Computed properties of NbYSe2 (P-6m2)

NbYSe2 was modelled from NbInSe2 (P-6m2) by replacing In by Y.

PBEsol: plane-wave DFT (VASP), gave the structure
PET-OMAD-S: machine-learned potential, relaxed for itself

Computing times, on virtual CPUs of a shared server
Method | k-points | One run
PBEsol (VASP) | 14×14×5 | 2.8 min on 1 CPU
PET-OMAD-S | n/a | under 1 s on 1 CPU
One run is the wall time to compute the 4-atom cell from scratch, at fixed geometry with those k-points, plus any analysis of its bands, orbitals and charges, which differs between methods.

A machine-learned potential finds that this structure, once disturbed, distorts and gains at least 291 meV per atom.

The crystal is hexagonal (P-6m2). Its primitive cell in extended XYZ format, in Å:
4
Lattice="3.4828 0 0 -1.7414 3.0162 0 0 0 8.9077" pbc="T T T"
Se 1.741 1.005 6.097
Se 1.741 1.005 2.811
Nb 0 0 4.454
Y 1.741 1.005 0

Nb has 6 Se at 2.60 Å.

Property | Method and value
Formation energy (eV/atom) | PBEsol gives −0.838, PET-OMAD-S gives −0.838
Volume per atom (Å³) | PBEsol gives 23.39, PET-OMAD-S gives 23.29

It has no band gap in PBEsol. Local-orbital BLYP in the program SIESTA disagrees on the volume per atom, giving 26.16 Å³.

At 0 K, PET-OMAD-S finds it unstable, with imaginary vibration at the zone centre (down to 51i cm⁻¹).